Relaxed structures: Bi2Ge3O9

In Bi2Ge3O9, one Ge atom in 6 was replaced by Ni or Se. All runs used one cell of 28 atoms, in which the atoms and the lattice relaxed.

Ni substituting for Ge in Bi2Ge3O9 (P63/m), 1 in 6, spin-polarized, relaxed in HSE06:
28
Lattice="7.0365 0.0236 0 -3.4979 6.0512 0 0 0 10.008" pbc="T T T"
Bi 0.002 4.038 0.212
O 2.718 0.491 0.996
O 5.26 2.126 1.043
O 2.584 3.48 1.045
Ni 1.847 0.437 2.502
Ge 5.808 1.343 2.502
O 0.486 1.639 2.502
Ge 3.049 4.322 2.502
O -2.314 4.783 2.502
O 1.917 5.685 2.502
O 2.718 0.491 4.008
O 5.26 2.126 3.961
O 2.584 3.48 3.959
Bi 0.002 4.038 4.792
Bi 3.562 2.075 5.218
O 0.928 2.603 6.054
O -1.735 3.936 6.051
O 0.797 5.574 6.053
O 1.609 0.392 7.506
O 5.869 1.223 7.506
Ge 0.492 1.761 7.506
O 3.051 4.462 7.506
Ge -2.242 4.733 7.506
Ge 1.737 5.621 7.506
O 0.928 2.603 8.958
O -1.735 3.936 8.961
O 0.797 5.574 8.959
Bi 3.562 2.075 9.794

Ni substituting for Ge in Bi2Ge3O9 (P63/m), 1 in 6, spin-polarized, relaxed in PBEsol:
28
Lattice="6.9149 0.018 0 -3.4419 5.9534 0 0 0 10.0225" pbc="T T T"
Bi -0.007 3.988 0.308
O 2.699 0.412 0.97
O 5.176 2.139 1.027
O 2.47 3.411 1.03
Ni 1.84 0.441 2.506
Ge 5.678 1.341 2.506
O 0.496 1.664 2.506
Ge 2.985 4.214 2.506
O -2.23 4.657 2.506
O 1.827 5.578 2.506
O 2.699 0.412 4.041
O 5.176 2.139 3.984
O 2.47 3.411 3.981
Bi -0.007 3.988 4.703
Bi 3.468 2.013 5.308
O 0.977 2.573 6.041
O -1.719 3.826 6.043
O 0.754 5.529 6.045
O 1.651 0.403 7.517
O 5.74 1.248 7.517
Ge 0.502 1.771 7.517
O 2.985 4.334 7.517
Ge -2.175 4.641 7.517
Ge 1.686 5.523 7.517
O 0.977 2.573 8.992
O -1.719 3.826 8.99
O 0.754 5.529 8.989
Bi 3.468 2.013 9.726

Ni substituting for Ge in Bi2Ge3O9 (P63/m), 1 in 6, spin-polarized, relaxed in r2SCAN:
28
Lattice="6.978 0.0193 0 -3.4723 6.0053 0 0 0 9.9298" pbc="T T T"
Bi -0.003 4.017 0.288
O 2.704 0.457 0.958
O 5.208 2.119 1.017
O 2.537 3.442 1.022
Ni 1.836 0.455 2.482
Ge 5.729 1.332 2.482
O 0.474 1.658 2.482
Ge 3.026 4.264 2.482
O -2.272 4.729 2.482
O 1.878 5.623 2.482
O 5.208 2.119 3.948
O 2.537 3.442 3.943
O 2.704 0.457 4.007
Bi -0.003 4.017 4.676
Bi 3.51 2.04 5.25
O 0.944 2.59 5.987
O -1.719 3.896 5.987
O 0.784 5.544 5.988
O 1.629 0.407 7.447
O 5.807 1.228 7.447
Ge 0.49 1.77 7.447
O 3.031 4.404 7.447
Ge -2.2 4.7 7.447
Ge 1.719 5.566 7.447
O 0.944 2.59 8.907
O -1.719 3.896 8.907
O 0.784 5.544 8.907
Bi 3.51 2.04 9.644

Ni substituting for Ge in Bi2Ge3O9 (P63/m), 1 in 6, spin-polarized, relaxed in r2SCAN+rVV10:
28
Lattice="6.9234 0.0188 0 -3.4455 5.9634 0 0 0 9.8387" pbc="T T T"
Bi -0.004 3.986 0.339
O 2.682 0.455 0.934
O 5.164 2.107 0.992
O 2.514 3.414 0.999
Ni 1.825 0.469 2.46
Ge 5.674 1.324 2.46
O 0.468 1.676 2.46
Ge 3.018 4.222 2.46
O -2.228 4.686 2.46
O 1.858 5.574 2.46
O 5.164 2.107 3.927
O 2.514 3.414 3.92
O 2.682 0.455 3.985
Bi -0.004 3.986 4.581
Bi 3.48 2.025 5.252
O 0.939 2.575 5.917
O -1.703 3.862 5.919
O 0.771 5.503 5.918
O 1.63 0.416 7.379
O 5.744 1.223 7.379
Ge 0.477 1.769 7.379
O 3.01 4.356 7.379
Ge -2.167 4.669 7.379
Ge 1.696 5.512 7.379
O 0.939 2.575 8.841
O -1.703 3.862 8.839
O 0.771 5.503 8.84
Bi 3.48 2.025 9.506

Se substituting for Ge in Bi2Ge3O9 (P63/m), 1 in 6, relaxed in HSE06:
28
Lattice="7.2738 -0.1289 0 -3.7485 6.0929 0 0 0 9.9586" pbc="T T T"
Bi -0.142 3.872 0.222
O 5.323 1.982 0.978
O 2.728 3.447 1.033
O 2.917 0.321 1.172
Se 1.88 0.399 2.49
Ge 6.049 1.485 2.49
O 0.187 2.594 2.49
Ge 3.153 4.277 2.49
O -2.346 4.788 2.49
O 2.344 5.82 2.49
O 2.917 0.321 3.807
O 2.728 3.447 3.946
O 5.323 1.982 4.001
Bi -0.142 3.872 4.757
Bi 3.651 2.022 5.224
O 0.857 2.459 5.997
O -2.036 3.839 6.02
O 0.667 5.455 6.031
O 1.591 0.267 7.469
O 6.068 1.007 7.469
Ge 0.465 1.634 7.469
O 2.962 4.301 7.469
Ge -2.553 4.662 7.469
Ge 1.623 5.471 7.469
O 0.857 2.459 8.941
O -2.036 3.839 8.918
O 0.667 5.455 8.907
Bi 3.651 2.022 9.714

Se substituting for Ge in Bi2Ge3O9 (P63/m), 1 in 6, relaxed in PBEsol:
28
Lattice="7.079 -0.1037 0 -3.6279 6.037 0 0 0 9.9667" pbc="T T T"
Bi -0.077 3.847 0.309
O 5.215 2.017 0.956
O 2.564 3.416 1.004
O 2.851 0.303 1.16
Se 1.797 0.373 2.492
Ge 5.869 1.472 2.492
O 0.252 2.533 2.492
Ge 3.044 4.19 2.492
O -2.245 4.644 2.492
O 2.211 5.743 2.492
O 2.851 0.303 3.824
O 5.215 2.017 4.027
O 2.564 3.416 3.979
Bi -0.077 3.847 4.675
Bi 3.535 1.991 5.314
O 0.937 2.457 5.987
O -1.953 3.791 6.009
O 0.624 5.505 6.012
O 1.627 0.295 7.475
O 5.866 1.105 7.475
Ge 0.483 1.665 7.475
O 2.881 4.279 7.475
Ge -2.424 4.628 7.475
Ge 1.564 5.483 7.475
O -1.953 3.791 8.941
O 0.624 5.505 8.938
O 0.937 2.457 8.963
Bi 3.535 1.991 9.636

Se substituting for Ge in Bi2Ge3O9 (P63/m), 1 in 6, relaxed in r2SCAN:
28
Lattice="7.1583 -0.1187 0 -3.6808 6.0748 0 0 0 9.9092" pbc="T T T"
Bi -0.1 3.873 0.284
O 5.245 1.987 0.96
O 2.633 3.429 1.007
O 2.874 0.315 1.154
Se 1.828 0.38 2.477
Ge 5.931 1.457 2.477
O 0.212 2.538 2.477
Ge 3.087 4.228 2.477
O -2.291 4.709 2.477
O 2.255 5.769 2.477
O 2.874 0.315 3.8
O 2.633 3.429 3.948
O 5.245 1.987 3.995
Bi -0.1 3.873 4.671
Bi 3.582 2.009 5.264
O 0.894 2.468 5.956
O -1.98 3.836 5.978
O 0.647 5.491 5.985
O 1.606 0.295 7.432
O 5.95 1.061 7.432
Ge 0.471 1.661 7.432
O 2.923 4.312 7.432
Ge -2.469 4.668 7.432
Ge 1.593 5.49 7.432
O 0.894 2.468 8.908
O -1.98 3.836 8.886
O 0.647 5.491 8.879
Bi 3.582 2.009 9.6

Se substituting for Ge in Bi2Ge3O9 (P63/m), 1 in 6, relaxed in r2SCAN+rVV10:
28
Lattice="7.0631 -0.1117 0 -3.6262 6.0547 0 0 0 9.8384" pbc="T T T"
Bi -0.08 3.869 0.325
O 5.184 1.981 0.941
O 2.584 3.414 0.983
O 2.829 0.33 1.139
Se 1.781 0.368 2.46
Ge 5.846 1.434 2.46
O 0.234 2.5 2.46
Ge 3.051 4.188 2.46
O -2.233 4.656 2.46
O 2.206 5.728 2.46
O 2.829 0.33 3.78
O 2.584 3.414 3.937
O 5.184 1.981 3.978
Bi -0.08 3.869 4.594
Bi 3.531 1.995 5.269
O 0.898 2.474 5.903
O -1.937 3.831 5.926
O 0.629 5.496 5.929
O 1.602 0.315 7.379
O 5.846 1.09 7.379
Ge 0.462 1.679 7.379
O 2.889 4.31 7.379
Ge -2.409 4.667 7.379
Ge 1.565 5.488 7.379
O -1.937 3.831 8.832
O 0.629 5.496 8.829
O 0.898 2.474 8.855
Bi 3.531 1.995 9.489
